Relaxed structures: Cs3Sb2Cl9

The amount of Cd in Cs3Sb2Cl9 was varied, by putting it in place of one Sb atom in cells of 42 and 28 atoms. In each cell the atoms and the lattice relaxed.

Cs3Sb2Cl9 (P-3m1), relaxed in r2SCAN (VASP):
{"group": "P-3m1", "cell": {"a": 7.626, "c": 9.32}, "sites": [["Cl", "3e", 0, 0.5, 0], ["Cl", "6i", 0.175, 0.35, 0.6647], ["Cs", "1a", 0, 0, 0], ["Cs", "2d", "1/3", "2/3", 0.3314], ["Sb", "2d", "1/3", "2/3", 0.8133]]}

Cd substituting for Sb in Cs3Sb2Cl9 (P-3m1), 16.7% Cd, relaxed in r2SCAN (VASP):
{"group": "R3", "cell": {"a": 13.11, "c": 27.74}, "sites": [["Cd", "3a", 0, 0, 0.6055], ["Cl", "9b", 0.0003, 0.4924, 0.1106], ["Cl", "9b", 0.0003, 0.4893, 0.4446], ["Cl", "9b", 0.0003, 0.4912, 0.7764], ["Cl", "9b", 0.0004, 0.8315, 0.5603], ["Cl", "9b", 0.0047, 0.8452, 0.8879], ["Cl", "9b", 0.0048, 0.1684, 0.331], ["Cl", "9b", 0.1593, 0.1543, 0.2208], ["Cl", "9b", 0.1595, 0, 0.6705], ["Cl", "9b", 0.1682, 0.4964, 0.6652], ["Cs", "3a", 0, 0, 0.1097], ["Cs", "3a", 0, 0, 0.4561], ["Cs", "3a", 0, 0, 0.7772], ["Cs", "9b", 0.0056, 0.6669, 0.3302], ["Cs", "9b", 0.0186, 0.351, 0.2232], ["Sb", "3a", 0, 0, 0.2708], ["Sb", "3a", 0, 0, 0.9372], ["Sb", "9b", 0.0033, 0.3354, 0.3937]]}

Cd substituting for Sb in Cs3Sb2Cl9 (P-3m1), 16.7% Cd, relaxed in PBEsol (VASP):
{"group": "R3", "cell": {"a": 12.972, "c": 27.47}, "sites": [["Cd", "3a", 0, 0, 0.6054], ["Cl", "9b", 0.0001, 0.4928, 0.7767], ["Cl", "9b", 0.0004, 0.8309, 0.5604], ["Cl", "9b", 0.0006, 0.4905, 0.4454], ["Cl", "9b", 0.0013, 0.4947, 0.1109], ["Cl", "9b", 0.0037, 0.843, 0.8877], ["Cl", "9b", 0.0049, 0.1695, 0.3307], ["Cl", "9b", 0.1593, 0.0001, 0.6706], ["Cl", "9b", 0.1603, 0.1564, 0.2201], ["Cl", "9b", 0.1686, 0.496, 0.6653], ["Cs", "3a", 0, 0, 0.1107], ["Cs", "3a", 0, 0, 0.4576], ["Cs", "3a", 0, 0, 0.7776], ["Cs", "9b", 0.0076, 0.6673, 0.33], ["Cs", "9b", 0.0198, 0.3521, 0.2224], ["Sb", "3a", 0, 0, 0.2707], ["Sb", "3a", 0, 0, 0.9377], ["Sb", "9b", 0.0031, 0.3352, 0.3935]]}

Cd substituting for Sb in Cs3Sb2Cl9 (P-3m1), 25% Cd, spin-polarized, relaxed in r2SCAN (VASP):
28
Lattice="7.5265 0 0 -3.7633 6.5181 0 0 0 18.5565" pbc="T T T"
Cs 0 0 -0.001
Sb 3.763 2.173 1.705
Cl 1.981 1.144 3.055
Cl 5.545 1.144 3.055
Cl 3.763 4.23 3.055
Cs 0 4.345 3.531
Cl 0 2.157 6.307
Cs 3.763 2.173 6.29
Cl -1.895 5.44 6.307
Cl 1.895 5.44 6.307
Cd 0 4.345 7.511
Cs 0 0 9.033
Cl -1.858 3.273 9.378
Cl 1.858 3.273 9.378
Cl 0 6.491 9.378
Sb 3.763 2.173 10.883
Cl 1.987 1.147 12.312
Cl 5.539 1.147 12.312
Cl 3.763 4.223 12.312
Cs 0 4.345 12.31
Cs 3.763 2.173 15.378
Cl 0 2.272 15.423
Cl -1.796 5.382 15.423
Cl 1.796 5.382 15.423
Sb 0 4.345 16.824
Cl -1.875 3.263 18.485
Cl 1.875 3.263 18.485
Cl 0 6.511 18.485

Cd substituting for Sb in Cs3Sb2Cl9 (P-3m1), 25% Cd, spin-polarized, relaxed in PBEsol (VASP):
28
Lattice="7.4445 0 0 -3.7222 6.4471 0 0 0 18.4148" pbc="T T T"
Cs 0 0 0.008
Sb 3.722 2.149 1.667
Cl 1.942 1.121 3.028
Cl 5.502 1.121 3.028
Cl 3.722 4.204 3.028
Cs 0 4.298 3.574
Cs 3.722 2.149 6.243
Cl 0 2.124 6.268
Cl -1.883 5.385 6.268
Cl 1.883 5.385 6.268
Cd 0 4.298 7.476
Cs 0 0 8.952
Cl -1.827 3.243 9.306
Cl 1.827 3.243 9.306
Cl 0 6.408 9.306
Sb 3.722 2.149 10.805
Cl 1.949 1.125 12.239
Cl 5.495 1.125 12.239
Cl 3.722 4.196 12.239
Cs 0 4.298 12.205
Cs 3.722 2.149 15.218
Cl 0 2.232 15.288
Cl -1.789 5.331 15.288
Cl 1.789 5.331 15.288
Sb 0 4.298 16.688
Cl 3.722 0.004 18.332
Cl 1.864 3.222 18.332
Cl 5.58 3.222 18.332
